In3PAsBi (Pm)

This crystal was derived from In3PAsSb (Pm; itself made from InP by substitution) by replacing Sb by Bi.

How was it computed?
We optimised the atoms and lattice with plane-wave PBE in VASP, keeping the symmetry. For comparison we relaxed it with the machine-learned potential MACE-MPA-0.

Computing times, on virtual CPUs of a shared server
Method | k-points | One run
PBE (VASP) | 3×6×3 | 4.4 min on 2 CPUs
rSCAN (VASP) | 3×6×3 | 11 min on 4 CPUs
MACE-MPA-0 | n/a | under 1 s on 1 CPU
One run is the wall time to compute the 12-atom cell from scratch, at fixed geometry with those k-points, plus any analysis of its bands, orbitals and charges, which differs between methods.

The formation energy's elemental references include orthorhombic P.

Where are the atoms?
data_In3PAsBi
_symmetry_space_group_name_H-M 'Pm'
_symmetry_Int_Tables_number 6
_cell_length_a 7.775
_cell_length_b 4.453
_cell_length_c 10.994
_cell_angle_alpha 90
_cell_angle_beta 90.31
_cell_angle_gamma 90
loop_
_atom_site_label
_atom_site_fract_x
_atom_site_fract_y
_atom_site_fract_z
P1 0.3348 0 0.5848
P2 0.8343 0.5 0.5857
As1 0.9935 0 0.2643
As2 0.6762 0 0.9039
In1 0.9833 0 0.0186
In2 0.8413 0.5 0.351
In3 0.6713 0 0.655
In4 0.519 0.5 0.9818
In5 0.3166 0 0.3486
In6 0.1651 0.5 0.6475
Bi1 0.5021 0.5 0.2464
Bi2 0.1625 0.5 0.9124

What does the calculation predict?
Property | Method and value
Formation energy (eV/atom) | PBE gives −0.094, MACE-MPA-0 gives −0.099
Volume per atom (Å³) | PBE gives 31.72, MACE-MPA-0 gives 31.78
Bulk modulus (GPa) | MACE-MPA-0 gives 45

It has no band gap in PBE.

What is known of its stability?
At 0 K, MACE-MPA-0 finds no imaginary vibration in a supercell of 24 atoms.